Relaxed structures from a DFT study of interstitial Fe in Si3N4 (P63/m)

They can include metastable forms and reference structures, such as a clean host or a free molecule. Learned potentials proposed many of the starting structures, and made any amorphous part.

A periodic cell (FeN48Si36, charge +2, atomic moments summing to 3.8 μB), relaxed in r2SCAN:
85
Lattice="3.8028 -6.5866 5.8122 -7.6055 0 5.8122 -3.8028 -6.5866 -5.8122" pbc="T T T"
N -2.768 -8.781 -2.185
N -6.218 -6.39 -2.185
N -2.422 -4.59 -2.184
N -1.012 -10.99 -0.724
Si -3.586 -9.262 -0.731
N -5.176 -8.571 -0.73
N -9.016 -6.803 -0.72
N -1.407 -6.785 -0.725
Si -6.225 -5.44 -0.732
Si -1.596 -5.061 -0.73
N -4.831 -4.409 -0.729
N -1.386 -1.976 -0.72
Si -0.204 -10.493 0.736
N -7.609 -8.79 0.736
N -2.775 -8.769 0.721
N 0.009 -8.779 0.735
Si -6.009 -8.116 0.722
Si -8.987 -7.751 0.737
Si -1.38 -7.737 0.725
N -6.198 -6.392 0.718
N -2.429 -4.607 0.723
Si -4.02 -3.915 0.724
N -3.81 -2.192 0.736
Si -2.22 -1.52 0.737
Si -2.407 -12.024 2.182
Si -5.365 -11.616 2.153
N -3.79 -10.977 2.181
N -1.016 -11.002 2.177
Si -3.583 -9.253 2.172
N -5.184 -8.587 2.176
N -9.027 -6.796 2.179
N -1.387 -6.787 2.178
Si -6.213 -5.451 2.169
Si 1.334 -5.423 2.153
Si -9.213 -5.082 2.182
Si -1.605 -5.067 2.172
N -7.61 -4.424 2.179
N -4.838 -4.396 2.178
N -0.01 -4.383 2.18
Si -7.378 -2.744 2.152
Si 0.206 -2.662 2.181
N -1.374 -1.969 2.178
N -6.302 -11.306 3.622
Si -0.219 -10.511 3.633
N -7.601 -8.753 3.626
N -2.786 -8.762 3.628
N -0.013 -8.787 3.624
Si -5.998 -8.095 3.622
Si -8.998 -7.726 3.636
Si -1.396 -7.74 3.623
N -6.184 -6.381 3.626
N 1.546 -6.385 3.62
N -2.429 -4.622 3.627
Si -4.008 -3.928 3.624
N -3.793 -2.208 3.625
N -6.647 -2.075 3.615
Si -2.198 -1.524 3.633
Si -7.832 -10.433 3.653
Si 1.563 -8.148 3.651
Si -5.137 -1.167 3.652
Si -5.388 -11.667 5.101
N -3.811 -10.985 5.069
Si -3.598 -9.271 5.068
N -5.183 -8.57 5.079
N -1.404 -6.796 5.079
Si -6.224 -5.426 5.067
Si 1.389 -5.42 5.103
Si -1.583 -5.071 5.068
N -7.603 -4.387 5.069
N -4.826 -4.401 5.081
N 0.007 -4.399 5.068
Si -7.41 -2.68 5.1
N -6.225 -11.194 6.538
N -2.791 -8.774 6.529
Si -6.02 -8.096 6.516
Si -1.389 -7.757 6.515
N -6.195 -6.374 6.525
N 1.403 -6.382 6.538
N -2.417 -4.615 6.524
Si -3.998 -3.91 6.517
N -6.583 -2.189 6.536
N -5.106 -8.458 7.995
N -1.546 -6.792 7.997
N -4.761 -4.516 8.002
Fe -3.803 -6.588 8.715

A periodic cell (FeN48Si36, atomic moments summing to 2.2 μB), relaxed in r2SCAN:
85
Lattice="3.8028 -6.5866 5.8122 -7.6055 0 5.8122 -3.8028 -6.5866 -5.8122" pbc="T T T"
N -2.782 -8.767 -2.183
N -6.199 -6.384 -2.184
N -2.425 -4.615 -2.183
N -1.039 -10.962 -0.706
Si -3.59 -9.263 -0.73
N -5.176 -8.556 -0.731
N -8.973 -6.796 -0.707
N -1.415 -6.794 -0.73
Si -6.224 -5.436 -0.731
Si -1.593 -5.067 -0.729
N -4.819 -4.416 -0.73
N -1.398 -2.01 -0.708
Si -0.21 -10.491 0.734
N -7.605 -8.79 0.728
N -2.785 -8.762 0.724
N 0.004 -8.78 0.729
Si -6.013 -8.111 0.722
Si -8.98 -7.748 0.735
Si -1.38 -7.741 0.724
N -6.193 -6.383 0.722
N -2.429 -4.62 0.725
Si -4.015 -3.913 0.723
N -3.809 -2.195 0.73
Si -2.219 -1.526 0.733
Si -2.419 -12.018 2.181
Si -5.412 -11.654 2.16
N -3.808 -10.986 2.176
N -1.021 -10.992 2.183
Si -3.595 -9.268 2.172
N -5.179 -8.562 2.175
N -9.007 -6.795 2.184
N -1.407 -6.794 2.178
Si -6.226 -5.431 2.171
Si 1.391 -5.449 2.158
Si -9.195 -5.071 2.182
Si -1.587 -5.069 2.172
N -7.606 -4.386 2.176
N -4.822 -4.412 2.176
N 0.009 -4.397 2.176
Si -7.386 -2.664 2.159
Si 0.208 -2.678 2.182
N -1.38 -1.981 2.182
N -6.242 -11.241 3.641
Si -7.822 -10.515 3.648
Si -0.208 -10.498 3.633
N -7.606 -8.792 3.63
N -2.781 -8.774 3.622
N 0.005 -8.78 3.63
Si -6.016 -8.107 3.623
Si 1.606 -8.107 3.646
Si -8.985 -7.747 3.634
Si -1.383 -7.746 3.625
N -6.206 -6.383 3.62
N 1.45 -6.375 3.639
N -2.421 -4.61 3.622
Si -4.01 -3.914 3.623
N -3.809 -2.195 3.629
N -6.615 -2.147 3.639
Si -2.214 -1.522 3.633
Si -5.193 -1.146 3.647
Si -5.391 -11.667 5.099
N -3.805 -10.985 5.077
Si -3.592 -9.274 5.071
N -5.175 -8.559 5.073
N -1.413 -6.792 5.075
Si -6.233 -5.43 5.07
Si 1.391 -5.425 5.098
Si -1.583 -5.063 5.072
N -7.607 -4.388 5.076
N -4.822 -4.417 5.073
N 0.006 -4.394 5.076
Si -7.408 -2.673 5.098
N -6.232 -11.204 6.545
N -2.762 -8.806 6.512
Si -6.015 -8.095 6.519
Si -1.394 -7.752 6.52
N -6.245 -6.382 6.51
N 1.411 -6.385 6.543
N -2.401 -4.574 6.511
Si -4 -3.919 6.519
N -6.587 -2.176 6.544
N -5.159 -8.51 7.98
N -1.464 -6.802 7.981
N -4.785 -4.455 7.98
Fe -3.809 -6.577 8.687

A periodic cell (FeN48Si36, atomic moments summing to 3.5 μB), relaxed in r2SCAN:
85
Lattice="3.8028 -6.5866 5.8122 -7.6055 0 5.8122 -3.8028 -6.5866 -5.8122" pbc="T T T"
N -2.784 -8.764 -2.181
N -6.196 -6.383 -2.18
N -2.428 -4.618 -2.181
N -1.037 -10.988 -0.72
Si -3.595 -9.258 -0.73
N -5.178 -8.554 -0.731
N -8.994 -6.784 -0.72
N -1.414 -6.797 -0.731
Si -6.219 -5.434 -0.729
Si -1.594 -5.073 -0.729
N -4.817 -4.416 -0.731
N -1.376 -1.994 -0.72
Si -0.216 -10.503 0.729
N -7.605 -8.776 0.721
N -2.789 -8.761 0.723
N -0.008 -8.788 0.72
Si -6.011 -8.105 0.721
Si -8.985 -7.738 0.729
Si -1.386 -7.743 0.721
N -6.192 -6.381 0.723
N -2.428 -4.624 0.723
Si -4.011 -3.919 0.722
N -3.796 -2.203 0.72
Si -2.207 -1.526 0.729
Si -2.424 -12.022 2.18
Si -5.4 -11.648 2.166
N -3.804 -10.98 2.173
N -1.021 -11.001 2.181
Si -3.593 -9.263 2.174
N -5.177 -8.559 2.173
N -9.013 -6.792 2.181
N -1.409 -6.793 2.172
Si -6.225 -5.433 2.174
Si 1.376 -5.444 2.166
Si -9.198 -5.067 2.18
Si -1.591 -5.069 2.174
N -7.605 -4.392 2.172
N -4.822 -4.414 2.173
N 0.001 -4.393 2.173
Si -7.385 -2.675 2.166
Si 0.213 -2.677 2.179
N -1.373 -1.974 2.181
N -6.206 -11.165 3.64
Si -7.825 -10.505 3.64
Si -0.209 -10.499 3.63
N -7.606 -8.787 3.632
N -2.781 -8.763 3.624
N 0.003 -8.783 3.631
Si -6.014 -8.112 3.625
Si 1.6 -8.114 3.639
Si -8.986 -7.745 3.631
Si -1.378 -7.741 3.624
N -6.198 -6.387 3.623
N 1.361 -6.382 3.639
N -2.43 -4.616 3.624
Si -4.017 -3.912 3.625
N -6.563 -2.221 3.639
N -3.805 -2.196 3.631
Si -2.213 -1.521 3.63
Si -5.183 -1.147 3.639
Si -5.382 -11.646 5.095
N -3.794 -10.976 5.085
Si -3.586 -9.261 5.076
N -5.172 -8.555 5.079
N -1.415 -6.791 5.079
Si -6.226 -5.44 5.075
Si 1.366 -5.428 5.095
Si -1.596 -5.065 5.076
N -7.606 -4.403 5.085
N -4.821 -4.421 5.079
N -0.007 -4.387 5.085
Si -7.392 -2.692 5.094
N -6.236 -11.209 6.538
N -2.766 -8.775 6.526
Si -6.026 -8.118 6.523
Si -1.367 -7.749 6.522
N -6.218 -6.393 6.525
N 1.415 -6.386 6.538
N -2.426 -4.597 6.526
Si -4.015 -3.901 6.522
N -6.586 -2.171 6.538
N -5.198 -8.594 7.978
N -1.365 -6.794 7.978
N -4.84 -4.382 7.979
Fe -3.808 -6.58 8.716

A periodic cell (FeN48Si36, charge -2), relaxed in r2SCAN:
85
Lattice="3.8028 -6.5866 5.8122 -7.6055 0 5.8122 -3.8028 -6.5866 -5.8122" pbc="T T T"
N -2.807 -8.778 -2.169
N -6.187 -6.367 -2.191
N -2.451 -4.548 -2.182
Si -1.572 -5.064 -0.767
N -4.836 -4.347 -0.754
N -1.029 -11.107 -0.69
Si -3.624 -9.256 -0.723
N -5.212 -8.579 -0.729
N -8.993 -6.798 -0.708
N -1.463 -6.807 -0.724
Si -6.203 -5.402 -0.748
N -1.386 -1.921 -0.729
Si -0.213 -10.517 0.723
N -2.826 -8.758 0.735
N -0.042 -8.793 0.741
Si -1.414 -7.746 0.728
N -6.061 -6.36 0.651
N -2.442 -4.603 0.702
Si -4.012 -3.87 0.697
N -3.808 -2.16 0.681
Si -2.225 -1.502 0.725
N -7.613 -8.75 0.758
Si -6.022 -8.081 0.753
Si -8.991 -7.729 0.753
N -7.591 -4.343 2.102
N -4.843 -4.272 2.13
Si -2.438 -12.002 2.182
Si -5.401 -11.664 2.18
N -3.82 -10.972 2.186
N -1.037 -10.989 2.175
Si -3.661 -9.24 2.191
N -5.249 -8.612 2.185
N -9.055 -6.796 2.212
N -1.45 -6.78 2.174
Si -6.123 -5.473 2.162
Si 1.348 -5.443 2.182
Si -9.17 -5.053 2.219
Si -1.627 -5.054 2.163
N -0.029 -4.387 2.192
Si 0.194 -2.67 2.189
N -1.395 -1.966 2.177
N -6.243 -11.331 3.644
Si -7.831 -10.677 3.65
Si -0.23 -10.458 3.615
N -2.826 -8.743 3.632
N -0.035 -8.746 3.617
Si 1.565 -8.091 3.626
Si -6.186 -8.009 3.629
Si -1.428 -7.724 3.626
N 1.354 -6.372 3.647
N -5.463 -6.302 3.645
Fe -7.441 -6.245 3.584
N -2.468 -4.609 3.626
Si -4.058 -3.892 3.632
N -3.81 -2.171 3.626
N -6.615 -2.129 3.631
Si -2.225 -1.508 3.637
Si -5.192 -1.143 3.636
N -7.659 -9.031 3.661
Si -8.908 -7.874 3.65
Si -5.383 -11.662 5.107
N -3.801 -10.971 5.066
Si -3.662 -9.235 5.08
N -5.262 -8.62 5.084
N -1.435 -6.772 5.075
Si -6.142 -5.47 5.084
Si 1.329 -5.446 5.105
Si -1.634 -5.052 5.082
N -0.035 -4.389 5.102
N -4.854 -4.273 5.133
Si -7.406 -2.649 5.094
N -7.603 -4.346 5.152
N -2.826 -8.703 6.517
Si -6.051 -8.106 6.515
Si -1.401 -7.73 6.522
N -2.455 -4.622 6.549
N -6.235 -11.218 6.553
N -6.167 -6.387 6.579
N 1.362 -6.377 6.561
Si -4.027 -3.873 6.571
N -6.61 -2.133 6.558
Si -3.616 -9.23 7.978
N -5.212 -8.54 7.995
N -1.4 -6.797 7.979
N -4.837 -4.476 7.989

A periodic cell (FeN48Si36, charge -2, atomic moments summing to 1.7 μB), relaxed in r2SCAN:
85
Lattice="3.8028 -6.5866 5.8122 -7.6055 0 5.8122 -3.8028 -6.5866 -5.8122" pbc="T T T"
N -2.809 -8.792 -2.176
N -6.186 -6.36 -2.178
N -2.52 -4.538 -2.182
Si -1.621 -5.062 -0.784
N -1.042 -11.039 -0.708
Si -3.621 -9.268 -0.728
N -5.208 -8.586 -0.74
N -9.032 -6.798 -0.718
N -1.513 -6.812 -0.72
Si -6.214 -5.407 -0.717
N -4.865 -4.33 -0.737
N -1.387 -1.956 -0.729
Si -0.233 -10.496 0.727
N -2.835 -8.771 0.739
N -0.046 -8.773 0.75
N -7.622 -8.732 0.741
Si -6.018 -8.097 0.735
Si -9.025 -7.741 0.733
Si -1.434 -7.747 0.731
N -6.034 -6.373 0.683
N -2.454 -4.594 0.701
Si -4.021 -3.854 0.701
N -3.814 -2.145 0.688
Si -2.219 -1.502 0.72
N -7.605 -4.427 2.143
N -4.833 -4.256 2.143
Si -2.448 -12.002 2.184
Si -5.424 -11.659 2.186
N -3.836 -10.985 2.189
N -1.068 -10.963 2.173
Si -3.673 -9.254 2.191
N -5.266 -8.639 2.168
N -9.119 -6.811 2.186
N -1.468 -6.778 2.173
Si -5.994 -5.549 2.237
Si 1.379 -5.436 2.165
Si -9.226 -5.061 2.233
Si -1.625 -5.051 2.156
N -0.02 -4.404 2.173
Si -7.414 -2.718 2.18
Si 0.193 -2.685 2.181
N -1.391 -1.964 2.174
N -6.262 -11.289 3.646
Si -7.828 -10.572 3.646
Si -0.28 -10.432 3.621
N -2.836 -8.759 3.634
N -0.054 -8.726 3.625
Si 1.566 -8.105 3.629
Si -6.11 -7.933 3.634
Si -8.95 -7.816 3.638
Si -1.454 -7.715 3.629
N -5.105 -6.408 3.634
N 1.389 -6.375 3.635
Fe -7.508 -5.983 3.627
N -2.44 -4.582 3.622
Si -4.028 -3.875 3.631
N -6.609 -2.177 3.63
N -3.809 -2.154 3.623
Si -2.221 -1.501 3.632
Si -5.211 -1.152 3.633
N -7.637 -8.907 3.653
Si -5.995 -5.558 5.025
Si -5.413 -11.658 5.109
N -3.821 -10.989 5.087
Si -3.669 -9.255 5.085
N -5.272 -8.649 5.101
N -1.469 -6.774 5.084
Si 1.35 -5.436 5.09
Si -1.634 -5.051 5.084
N -7.61 -4.424 5.109
N -0.032 -4.4 5.097
N -4.832 -4.264 5.121
Si -7.407 -2.719 5.079
N -2.833 -8.746 6.53
Si -6.036 -8.129 6.538
Si -1.426 -7.736 6.53
N 1.387 -6.37 6.55
N -2.46 -4.613 6.546
N -6.617 -2.183 6.538
N -6.266 -11.218 6.556
N -6.083 -6.4 6.572
Si -4.025 -3.854 6.565
N -5.21 -8.592 8.007
N -1.434 -6.796 7.984
N -4.838 -4.415 7.994

A periodic cell (FeN48Si36, charge -4), relaxed in r2SCAN:
85
Lattice="3.8028 -6.5866 5.8122 -7.6055 0 5.8122 -3.8028 -6.5866 -5.8122" pbc="T T T"
N -2.78 -8.788 -2.198
N -6.154 -6.392 -2.17
N -2.419 -4.662 -2.161
Si -3.573 -9.281 -0.736
N -5.109 -8.516 -0.733
N -1.417 -6.852 -0.749
N -9.146 -6.684 -0.726
Si -6.182 -5.461 -0.728
Si -1.589 -5.132 -0.72
N -4.781 -4.436 -0.72
N -1.372 -2.027 -0.721
N -1.056 -10.91 -0.619
Si -9.001 -7.727 0.631
N -7.613 -8.754 0.671
N -2.765 -8.792 0.731
N 0.035 -8.792 0.739
Si -6.001 -8.139 0.699
Si -1.363 -7.789 0.715
N -6.189 -6.411 0.711
N -2.429 -4.692 0.723
Si -3.996 -3.94 0.738
N -3.759 -2.241 0.697
Si -2.187 -1.535 0.732
Si -0.208 -10.499 0.783
N -5.136 -8.524 2.148
Si 1.362 -5.412 2.112
Si -2.512 -12.037 2.192
N -3.866 -11.007 2.156
N -1.038 -11.011 2.218
Si -3.603 -9.332 2.174
N -9.03 -6.83 2.156
N -1.376 -6.847 2.17
Si -6.201 -5.499 2.18
Si -9.184 -5.109 2.203
Si -1.6 -5.13 2.18
N -4.803 -4.482 2.16
N -7.59 -4.449 2.206
N -0.043 -4.409 2.164
Si -7.363 -2.729 2.197
Si 0.224 -2.695 2.16
N -1.323 -1.946 2.162
Si -0.195 -10.52 3.642
N -7.618 -8.859 3.615
N -2.759 -8.791 3.633
N 0.042 -8.8 3.625
Si -6.001 -8.27 3.635
Si 1.65 -8.095 3.636
Si -8.962 -7.812 3.595
Si -1.356 -7.771 3.648
N -6.221 -6.471 3.613
N 1.442 -6.368 3.618
N -2.434 -4.776 3.611
Si -3.977 -3.908 3.608
N -3.678 -2.315 3.621
Si -2.241 -1.559 3.626
Si -7.7 -10.669 3.68
N -6.565 -2.309 3.653
N -5.915 -10.677 3.819
Si -6.215 -5.492 5.044
N -4.826 -4.483 5.019
N 0.027 -4.413 5.044
Si -3.536 -9.249 5.12
N -5.083 -8.466 5.131
N -1.368 -6.83 5.109
Si 1.435 -5.417 5.098
Si -1.568 -5.089 5.071
N -7.612 -4.457 5.086
Si -7.389 -2.748 5.077
Si -5.323 -11.541 5.151
N -3.699 -10.964 5.196
N -2.391 -4.46 6.417
Si -5.988 -8.104 6.542
N -6.288 -6.412 6.505
N 1.438 -6.4 6.53
Si -4.031 -3.902 6.453
N -6.586 -2.201 6.506
N -6.202 -11.144 6.619
N -2.722 -8.785 6.58
Si -1.307 -7.744 6.622
N -4.979 -4.277 7.822
N -5.151 -8.575 7.982
N -1.227 -6.79 7.998
Si -1.931 -5.133 8.028
Fe -4.045 -5.955 8.616
Si -2.436 -7.136 9.367

A periodic cell (FeN48Si36, charge -4, atomic moments summing to 1.4 μB), relaxed in r2SCAN:
85
Lattice="3.8028 -6.5866 5.8122 -7.6055 0 5.8122 -3.8028 -6.5866 -5.8122" pbc="T T T"
N -2.78 -8.789 -2.189
N -6.146 -6.394 -2.167
N -2.426 -4.655 -2.165
N -1.044 -10.947 -0.659
Si -3.578 -9.279 -0.731
N -5.118 -8.521 -0.724
N -1.439 -6.844 -0.749
N -9.154 -6.691 -0.742
Si -6.189 -5.456 -0.727
Si -1.598 -5.125 -0.721
N -4.781 -4.443 -0.72
N -1.364 -2.02 -0.718
Si -9.006 -7.711 0.632
N -2.767 -8.793 0.731
N 0.015 -8.797 0.723
N -7.613 -8.743 0.674
Si -6.004 -8.115 0.705
Si -1.367 -7.78 0.712
N -6.197 -6.394 0.717
N -2.422 -4.681 0.733
Si -3.996 -3.94 0.74
N -3.753 -2.241 0.696
Si -2.182 -1.54 0.736
Si -0.214 -10.503 0.76
N -5.139 -8.514 2.146
Si -2.502 -12.045 2.194
N -3.852 -10.998 2.163
N -1.04 -11.01 2.204
Si -3.604 -9.311 2.175
N -9.03 -6.807 2.154
N -1.388 -6.844 2.172
Si -6.218 -5.466 2.182
Si -9.17 -5.071 2.194
Si -1.585 -5.123 2.189
N -4.794 -4.483 2.164
N -7.584 -4.393 2.199
N -0.013 -4.422 2.177
Si 0.23 -2.704 2.172
Si -7.369 -2.624 2.208
N -1.322 -1.957 2.168
Si -7.708 -10.662 3.642
Si -0.202 -10.523 3.637
N -7.625 -8.845 3.617
N -2.773 -8.785 3.631
N 0.014 -8.8 3.637
Si -6.003 -8.263 3.641
Si 1.623 -8.123 3.643
Si -8.969 -7.794 3.594
Si -1.373 -7.766 3.648
N -6.227 -6.459 3.607
N 1.466 -6.381 3.626
N -2.427 -4.762 3.625
Si -3.982 -3.908 3.613
N -3.681 -2.314 3.629
Si -2.242 -1.563 3.63
N -6.531 -2.335 3.69
N -5.917 -10.65 3.782
Si -6.23 -5.492 5.043
N -4.826 -4.487 5.036
Si -5.339 -11.55 5.132
Si -3.542 -9.253 5.121
N -5.089 -8.464 5.14
N -1.367 -6.826 5.104
Si 1.417 -5.428 5.101
Si -1.584 -5.095 5.093
N -7.621 -4.455 5.09
N 0.014 -4.414 5.068
Si -7.382 -2.752 5.09
N -3.716 -10.968 5.17
Si -6.003 -8.11 6.549
N -6.35 -6.42 6.49
N 1.442 -6.402 6.535
N -2.419 -4.515 6.475
Si -4.036 -3.88 6.455
N -6.578 -2.205 6.524
N -6.211 -11.15 6.596
N -2.696 -8.81 6.555
Si -1.306 -7.748 6.608
Si -6.207 -5.443 7.914
N -4.936 -4.276 7.864
N -5.239 -8.671 7.995
N -1.172 -6.779 7.98
Si -1.814 -5.104 8.071
Fe -3.991 -6.049 8.541
Si -2.393 -7.179 9.309

A periodic cell (FeN48Si36, charge -3, atomic moments summing to 1.1 μB), relaxed in r2SCAN:
85
Lattice="3.8028 -6.5866 5.8122 -7.6055 0 5.8122 -3.8028 -6.5866 -5.8122" pbc="T T T"
N -2.777 -8.796 -2.191
N -6.149 -6.386 -2.17
N -2.422 -4.653 -2.166
N -1.028 -10.969 -0.671
Si -3.581 -9.276 -0.732
N -5.123 -8.525 -0.725
N -1.419 -6.85 -0.75
N -9.163 -6.691 -0.725
Si -6.179 -5.451 -0.731
Si -1.597 -5.13 -0.722
N -4.782 -4.425 -0.726
N -1.363 -2.014 -0.717
Si -9.009 -7.727 0.639
N -2.762 -8.794 0.73
N 0.026 -8.795 0.726
N -7.612 -8.747 0.679
Si -6.001 -8.119 0.703
Si -1.364 -7.78 0.716
N -6.191 -6.398 0.711
N -2.43 -4.687 0.727
Si -3.996 -3.938 0.735
N -3.757 -2.238 0.699
Si -2.185 -1.533 0.736
Si -0.207 -10.503 0.752
Si 1.353 -5.418 2.12
Si -2.484 -12.037 2.193
N -3.845 -10.998 2.161
N -1.032 -11.004 2.196
Si -3.596 -9.309 2.176
N -5.143 -8.528 2.152
N -9.033 -6.826 2.155
N -1.376 -6.838 2.172
Si -6.207 -5.477 2.176
Si -9.187 -5.103 2.2
Si -1.602 -5.121 2.188
N -4.806 -4.469 2.16
N -7.598 -4.434 2.196
N -0.037 -4.403 2.172
Si -7.364 -2.715 2.201
Si 0.218 -2.688 2.17
N -1.327 -1.943 2.168
Si -7.712 -10.687 3.628
Si -0.196 -10.514 3.631
N -7.611 -8.862 3.611
N -2.76 -8.782 3.634
N 0.039 -8.794 3.621
Si -6.01 -8.226 3.63
Si 1.64 -8.094 3.648
Si -8.961 -7.811 3.598
Si -1.356 -7.764 3.646
N -6.225 -6.451 3.611
N 1.431 -6.362 3.628
N -2.439 -4.76 3.626
Si -3.988 -3.893 3.61
N -3.692 -2.298 3.629
Si -2.246 -1.555 3.63
N -6.548 -2.335 3.662
N -5.936 -10.751 3.776
Si -6.225 -5.48 5.045
N -4.831 -4.47 5.034
Si -5.32 -11.549 5.149
Si -3.54 -9.243 5.118
N -5.1 -8.48 5.118
N -1.366 -6.828 5.109
Si 1.405 -5.42 5.106
Si -1.589 -5.096 5.09
N -7.622 -4.456 5.089
N 0.006 -4.408 5.074
Si -7.389 -2.754 5.083
N -3.706 -10.96 5.177
Si -5.998 -8.102 6.535
N -6.29 -6.404 6.503
N 1.431 -6.397 6.537
N -2.438 -4.548 6.484
Si -4.04 -3.877 6.453
N -6.579 -2.216 6.516
N -6.196 -11.133 6.604
N -2.728 -8.769 6.577
Si -1.302 -7.747 6.613
N -4.923 -4.32 7.867
N -5.14 -8.525 7.986
N -1.221 -6.783 7.996
Si -1.784 -5.1 8.056
Fe -4.049 -6.113 8.552
Si -2.386 -7.182 9.361

A periodic cell (FeN48Si36, charge -1, atomic moments summing to 1.1 μB), relaxed in r2SCAN:
85
Lattice="3.8028 -6.5866 5.8122 -7.6055 0 5.8122 -3.8028 -6.5866 -5.8122" pbc="T T T"
N -2.784 -8.787 -2.18
N -6.172 -6.378 -2.182
N -2.561 -4.515 -2.182
Si -1.635 -5.041 -0.804
N -1.038 -11.003 -0.72
Si -3.6 -9.268 -0.731
N -5.188 -8.583 -0.743
N -9.02 -6.798 -0.721
N -1.475 -6.801 -0.722
Si -6.22 -5.436 -0.722
N -4.884 -4.34 -0.723
N -1.389 -1.944 -0.731
Si -0.228 -10.492 0.73
N -7.609 -8.76 0.735
N -2.803 -8.769 0.728
N -0.021 -8.772 0.736
Si -6.007 -8.12 0.722
Si -9 -7.741 0.73
Si -1.406 -7.739 0.73
N -6.095 -6.393 0.703
N -2.453 -4.6 0.698
Si -4.023 -3.878 0.711
N -3.814 -2.165 0.708
Si -2.219 -1.51 0.722
N -5.213 -8.681 2.147
N -7.618 -4.375 2.095
Si -2.433 -12.021 2.18
Si -5.411 -11.659 2.187
N -3.816 -11.002 2.19
N -1.083 -10.947 2.169
Si -3.607 -9.29 2.174
N -9.068 -6.802 2.183
N -1.457 -6.773 2.171
Si -6.119 -5.474 2.192
Si 1.376 -5.431 2.172
Si -1.617 -5.047 2.15
N -0.014 -4.395 2.178
N -4.818 -4.338 2.167
Si -7.412 -2.673 2.179
Si 0.204 -2.68 2.178
N -1.383 -1.973 2.172
Si -9.243 -5.044 2.253
N -6.249 -11.25 3.646
Si -7.823 -10.54 3.64
Si -0.312 -10.415 3.628
N -7.594 -8.84 3.641
N -2.823 -8.758 3.636
N -0.055 -8.715 3.628
Si -5.979 -8.181 3.636
Si 1.561 -8.092 3.635
Si -8.963 -7.782 3.636
Si -1.442 -7.702 3.63
N -5.631 -6.513 3.634
N 1.394 -6.365 3.635
Fe -7.597 -5.861 3.627
N -2.434 -4.597 3.623
Si -4.015 -3.886 3.63
N -6.601 -2.172 3.633
N -3.805 -2.171 3.627
Si -2.211 -1.515 3.627
Si -5.199 -1.152 3.635
Si -5.412 -11.661 5.115
N -3.811 -11.008 5.08
Si -3.607 -9.292 5.101
N -5.218 -8.686 5.127
N -1.453 -6.771 5.087
Si -6.122 -5.474 5.069
Si 1.365 -5.429 5.09
Si -1.616 -5.049 5.086
N -0.017 -4.395 5.098
N -4.812 -4.345 5.098
Si -7.41 -2.671 5.088
N -7.618 -4.374 5.156
N -2.807 -8.741 6.537
Si -6.023 -8.122 6.546
Si -1.404 -7.729 6.534
N 1.404 -6.376 6.542
N -2.446 -4.617 6.548
N -6.604 -2.164 6.542
N -6.27 -11.225 6.56
N -6.132 -6.392 6.556
Si -4.017 -3.886 6.551
N -5.201 -8.555 8.012
N -1.424 -6.795 7.992
N -4.833 -4.405 7.993

A periodic cell (FeN48Si36, charge -1, atomic moments summing to 2.8 μB), relaxed in r2SCAN:
85
Lattice="3.8028 -6.5866 5.8122 -7.6055 0 5.8122 -3.8028 -6.5866 -5.8122" pbc="T T T"
N -2.795 -8.754 -2.182
N -6.183 -6.378 -2.182
N -2.43 -4.633 -2.182
N -1.058 -10.958 -0.706
Si -3.597 -9.257 -0.73
N -5.18 -8.549 -0.736
N -8.953 -6.781 -0.705
N -1.416 -6.801 -0.735
Si -6.216 -5.432 -0.73
Si -1.595 -5.076 -0.729
N -4.812 -4.415 -0.736
N -1.394 -2.029 -0.707
Si -0.217 -10.496 0.73
N -7.601 -8.78 0.718
N -2.794 -8.754 0.723
N -0.005 -8.782 0.719
Si -6.011 -8.106 0.72
Si -8.978 -7.74 0.731
Si -1.385 -7.743 0.72
N -6.18 -6.38 0.723
N -2.434 -4.634 0.724
Si -4.013 -3.919 0.72
N -3.802 -2.204 0.719
Si -2.213 -1.531 0.73
Si -2.427 -12.018 2.179
Si -5.422 -11.663 2.166
N -3.813 -10.984 2.17
N -1.024 -10.991 2.186
Si -3.595 -9.268 2.174
N -5.173 -8.549 2.172
N -9.002 -6.795 2.186
N -1.42 -6.795 2.171
Si 1.398 -5.452 2.167
Si -6.228 -5.43 2.174
Si -9.192 -5.067 2.179
Si -1.587 -5.069 2.175
N -7.604 -4.385 2.17
N -4.817 -4.422 2.173
N 0.006 -4.398 2.171
Si -7.386 -2.651 2.164
Si 0.211 -2.682 2.179
N -1.381 -1.98 2.185
N -6.172 -11.132 3.648
Si -7.82 -10.562 3.637
Si -0.199 -10.486 3.63
N -7.61 -8.814 3.631
N -2.768 -8.77 3.619
N 0.03 -8.773 3.63
Si -6.024 -8.126 3.624
Si 1.646 -8.081 3.637
Si -8.979 -7.761 3.63
Si -1.36 -7.743 3.623
N -6.209 -6.393 3.62
N 1.311 -6.369 3.647
N -2.432 -4.606 3.62
Si -4.024 -3.897 3.624
N -6.556 -2.258 3.645
N -3.826 -2.18 3.631
Si -2.229 -1.519 3.629
Si -5.231 -1.123 3.639
Si -5.382 -11.652 5.098
N -3.79 -10.977 5.088
Si -3.582 -9.264 5.072
N -5.163 -8.545 5.075
N -1.426 -6.789 5.074
Si -6.231 -5.442 5.073
Si 1.372 -5.426 5.097
Si -1.596 -5.06 5.073
N -7.609 -4.403 5.089
N -4.82 -4.429 5.075
N -0.008 -4.384 5.089
Si -7.398 -2.687 5.097
N -6.241 -11.216 6.541
N -2.751 -8.801 6.516
Si -6.019 -8.11 6.52
Si -1.377 -7.747 6.52
N -6.245 -6.393 6.518
N 1.422 -6.388 6.54
N -2.415 -4.573 6.517
Si -4.015 -3.908 6.52
N -6.59 -2.161 6.54
N -5.208 -8.611 7.964
N -1.343 -6.796 7.964
N -4.857 -4.352 7.965
Fe -3.791 -6.597 8.766
